Relaxed structures: WMo3Te8

The amount of Sb in WMo3Te8 was varied, by putting it in place of one Te atom (site 4 of 4) in cells of 36 and 12 atoms. In each cell the atoms and the lattice relaxed.

Sb substituting for Te (site 4 of 4) in WMo3Te8 (P-6m2), 4.17% Sb, relaxed in rVV10:
{"group": "P31m", "cell": {"a": 6.242, "c": 28.238}, "sites": [["Mo", "1a", 0, 0, 0.2506], ["Mo", "1a", 0, 0, 0.7481], ["Mo", "2b", "1/3", "2/3", 0.2507], ["Mo", "2b", "1/3", "2/3", 0.7478], ["Mo", "3c", 0, 0.3333, 0.9992], ["Sb", "1a", 0, 0, 0.5678], ["Te", "1a", 0, 0, 0.0638], ["Te", "1a", 0, 0, 0.4378], ["Te", "1a", 0, 0, 0.9346], ["Te", "2b", "1/3", "2/3", 0.0637], ["Te", "2b", "1/3", "2/3", 0.4372], ["Te", "2b", "1/3", "2/3", 0.5663], ["Te", "2b", "1/3", "2/3", 0.9346], ["Te", "3c", 0, 0.3319, 0.6835], ["Te", "3c", 0, 0.3332, 0.3153], ["Te", "3c", 0, 0.3334, 0.1861], ["Te", "3c", 0, 0.3337, 0.8125], ["W", "3c", 0, 0.3329, 0.5023]]}

Sb substituting for Te (site 4 of 4) in WMo3Te8 (P-6m2), 12.5% Sb, relaxed in rVV10:
12
Lattice="1.7886 3.0979 0 -3.5771 0 0 0 0 28.4214" pbc="T T T"
Mo -1.789 1.033 0.028
Te 0 2.065 1.861
Te -1.789 1.033 5.325
Mo 0 2.065 7.158
Te -1.789 1.033 8.99
Sb 0 2.065 12.22
W -1.789 1.033 14.16
Te 0 2.065 16.007
Te -1.789 1.033 19.483
Mo 0 2.065 21.318
Te -1.789 1.033 23.15
Te 0 2.065 26.617
